Relaxed structures: MgO

In MgO, one Mg atom in 16 was replaced by Li, Cu or Zn. All runs used one cell of 32 atoms, in which the atoms and the lattice relaxed.

Zn substituting for Mg in MgO (Fm-3m), 1 in 16, relaxed in r2SCAN (VASP):
{"group": "Im-3m", "cell": {"a": 8.4}, "sites": [["Mg", "6b", 0, 0, 0.5], ["Mg", "24h", 0, 0.2501, 0.2501], ["O", "8c", 0.25, 0.25, 0.25], ["O", "12d", 0, 0.25, 0.5], ["O", "12e", 0, 0, 0.2532], ["Zn", "2a", 0, 0, 0]]}

Zn substituting for Mg in MgO (Fm-3m), 1 in 16, relaxed in PBEsol (VASP):
{"group": "Im-3m", "cell": {"a": 8.427}, "sites": [["Mg", "6b", 0, 0, 0.5], ["Mg", "24h", 0, 0.2499, 0.2499], ["O", "8c", 0.25, 0.25, 0.25], ["O", "12d", 0, 0.25, 0.5], ["O", "12e", 0, 0, 0.2529], ["Zn", "2a", 0, 0, 0]]}
